Relaxed structures: Ta3Ru4Cu

A uniaxial stress strained Ta3Ru4Cu along [001]. Positive strain is tensile. Indices refer to the conventional cell of the ordered crystal (Pmmm). On the cubic axes of the simpler crystal in which Cu and Ta aren't told apart, [001] is of the type <110>. The atoms and the rest of the lattice relaxed, so that the only stress is the imposed one.

Ta3Ru4Cu (Pmmm), relaxed in r2SCAN (VASP):
{"group": "Pmmm", "cell": {"a": 3.232, "b": 4.316, "c": 8.647}, "sites": [["Cu", "1c", 0, 0, 0.5], ["Ru", "1f", 0.5, 0.5, 0], ["Ru", "1h", 0.5, 0.5, 0.5], ["Ru", "2s", 0.5, 0, 0.2439], ["Ta", "1a", 0, 0, 0], ["Ta", "2r", 0, 0.5, 0.2713]]}

Ta3Ru4Cu (Pmmm), -2% uniaxial strain along [001], relaxed in r2SCAN (VASP):
{"group": "Pmmm", "cell": {"a": 3.272, "b": 4.323, "c": 8.474}, "sites": [["Cu", "1c", 0, 0, 0.5], ["Ru", "1f", 0.5, 0.5, 0], ["Ru", "1h", 0.5, 0.5, 0.5], ["Ru", "2s", 0.5, 0, 0.2458], ["Ta", "1a", 0, 0, 0], ["Ta", "2r", 0, 0.5, 0.2706]]}

Ta3Ru4Cu (Pmmm), -2% uniaxial strain along [001], relaxed in PBEsol (VASP):
{"group": "Pmmm", "cell": {"a": 3.292, "b": 4.262, "c": 8.388}, "sites": [["Cu", "1c", 0, 0, 0.5], ["Ru", "1f", 0.5, 0.5, 0], ["Ru", "1h", 0.5, 0.5, 0.5], ["Ru", "2s", 0.5, 0, 0.2475], ["Ta", "1a", 0, 0, 0], ["Ta", "2r", 0, 0.5, 0.2697]]}

Ta3Ru4Cu (Pmmm), -1% uniaxial strain along [001], relaxed in r2SCAN (VASP):
{"group": "Pmmm", "cell": {"a": 3.25, "b": 4.32, "c": 8.56}, "sites": [["Cu", "1c", 0, 0, 0.5], ["Ru", "1f", 0.5, 0.5, 0], ["Ru", "1h", 0.5, 0.5, 0.5], ["Ru", "2s", 0.5, 0, 0.2448], ["Ta", "1a", 0, 0, 0], ["Ta", "2r", 0, 0.5, 0.271]]}

Ta3Ru4Cu (Pmmm), -1% uniaxial strain along [001], relaxed in PBEsol (VASP):
{"group": "Pmmm", "cell": {"a": 3.27, "b": 4.26, "c": 8.473}, "sites": [["Cu", "1c", 0, 0, 0.5], ["Ru", "1f", 0.5, 0.5, 0], ["Ru", "1h", 0.5, 0.5, 0.5], ["Ru", "2s", 0.5, 0, 0.2465], ["Ta", "1a", 0, 0, 0], ["Ta", "2r", 0, 0.5, 0.2701]]}

Ta3Ru4Cu (Pmmm), +1% uniaxial strain along [001], relaxed in r2SCAN (VASP):
{"group": "Pmmm", "cell": {"a": 3.216, "b": 4.311, "c": 8.733}, "sites": [["Cu", "1c", 0, 0, 0.5], ["Ru", "1f", 0.5, 0.5, 0], ["Ru", "1h", 0.5, 0.5, 0.5], ["Ru", "2s", 0.5, 0, 0.2431], ["Ta", "1a", 0, 0, 0], ["Ta", "2r", 0, 0.5, 0.2716]]}

Ta3Ru4Cu (Pmmm), +1% uniaxial strain along [001], relaxed in PBEsol (VASP):
{"group": "Pmmm", "cell": {"a": 3.227, "b": 4.259, "c": 8.644}, "sites": [["Cu", "1c", 0, 0, 0.5], ["Ru", "1f", 0.5, 0.5, 0], ["Ru", "1h", 0.5, 0.5, 0.5], ["Ru", "2s", 0.5, 0, 0.2445], ["Ta", "1a", 0, 0, 0], ["Ta", "2r", 0, 0.5, 0.2709]]}

Ta3Ru4Cu (Pmmm), +2% uniaxial strain along [001], relaxed in r2SCAN (VASP):
{"group": "Pmmm", "cell": {"a": 3.201, "b": 4.306, "c": 8.82}, "sites": [["Cu", "1c", 0, 0, 0.5], ["Ru", "1f", 0.5, 0.5, 0], ["Ru", "1h", 0.5, 0.5, 0.5], ["Ru", "2s", 0.5, 0, 0.2423], ["Ta", "1a", 0, 0, 0], ["Ta", "2r", 0, 0.5, 0.2718]]}

Ta3Ru4Cu (Pmmm), +2% uniaxial strain along [001], relaxed in PBEsol (VASP):
{"group": "Pmmm", "cell": {"a": 3.209, "b": 4.257, "c": 8.73}, "sites": [["Cu", "1c", 0, 0, 0.5], ["Ru", "1f", 0.5, 0.5, 0], ["Ru", "1h", 0.5, 0.5, 0.5], ["Ru", "2s", 0.5, 0, 0.2437], ["Ta", "1a", 0, 0, 0], ["Ta", "2r", 0, 0.5, 0.2712]]}

Ta3Ru4Cu (Pmmm), +2% uniaxial strain along [001], other dimensions held, relaxed in r2SCAN (VASP):
{"group": "Pmmm", "cell": {"a": 3.232, "b": 4.316, "c": 8.82}, "sites": [["Cu", "1c", 0, 0, 0.5], ["Ru", "1f", 0.5, 0.5, 0], ["Ru", "1h", 0.5, 0.5, 0.5], ["Ru", "2s", 0.5, 0, 0.2422], ["Ta", "1a", 0, 0, 0], ["Ta", "2r", 0, 0.5, 0.272]]}

Ta3Ru4Cu (Pmmm), +2% uniaxial strain along [001], other dimensions held, relaxed in PBEsol (VASP):
{"group": "Pmmm", "cell": {"a": 3.247, "b": 4.261, "c": 8.73}, "sites": [["Cu", "1c", 0, 0, 0.5], ["Ru", "1f", 0.5, 0.5, 0], ["Ru", "1h", 0.5, 0.5, 0.5], ["Ru", "2s", 0.5, 0, 0.2438], ["Ta", "1a", 0, 0, 0], ["Ta", "2r", 0, 0.5, 0.2714]]}
